Relaxed structures: Ba2N

Hydrostatic pressure was applied to Ba2N. The atoms and the lattice relaxed at each pressure.

Ba2N (R-3m), at 0.5 GPa, relaxed in r2SCAN:
{"group": "R-3m", "cell": {"a": 3.987, "c": 22.7}, "sites": [["Ba", "6c", 0, 0, 0.2677], ["N", "3a", 0, 0, 0]]}

Ba2N (R-3m), at 0.5 GPa, relaxed in PBEsol:
{"group": "R-3m", "cell": {"a": 3.896, "c": 22.19}, "sites": [["Ba", "6c", 0, 0, 0.2667], ["N", "3a", 0, 0, 0]]}

Ba2N (R-3m), at 0.5 GPa, relaxed in r2SCAN+rVV10:
{"group": "R-3m", "cell": {"a": 3.955, "c": 22.517}, "sites": [["Ba", "6c", 0, 0, 0.2671], ["N", "3a", 0, 0, 0]]}

Ba2N (R-3m), at 1 GPa, relaxed in r2SCAN:
{"group": "R-3m", "cell": {"a": 3.963, "c": 22.479}, "sites": [["Ba", "6c", 0, 0, 0.2671], ["N", "3a", 0, 0, 0]]}

Ba2N (R-3m), at 1 GPa, relaxed in PBEsol:
{"group": "R-3m", "cell": {"a": 3.873, "c": 21.937}, "sites": [["Ba", "6c", 0, 0, 0.2659], ["N", "3a", 0, 0, 0]]}

Ba2N (R-3m), at 1 GPa, relaxed in r2SCAN+rVV10:
{"group": "R-3m", "cell": {"a": 3.931, "c": 22.307}, "sites": [["Ba", "6c", 0, 0, 0.2665], ["N", "3a", 0, 0, 0]]}

Ba2N (R-3m), at 2 GPa, relaxed in r2SCAN:
{"group": "R-3m", "cell": {"a": 3.918, "c": 22.1}, "sites": [["Ba", "6c", 0, 0, 0.2659], ["N", "3a", 0, 0, 0]]}

Ba2N (R-3m), at 2 GPa, relaxed in PBEsol:
{"group": "R-3m", "cell": {"a": 3.829, "c": 21.504}, "sites": [["Ba", "6c", 0, 0, 0.2645], ["N", "3a", 0, 0, 0]]}

Ba2N (R-3m), at 2 GPa, relaxed in r2SCAN+rVV10:
{"group": "R-3m", "cell": {"a": 3.887, "c": 21.94}, "sites": [["Ba", "6c", 0, 0, 0.2653], ["N", "3a", 0, 0, 0]]}
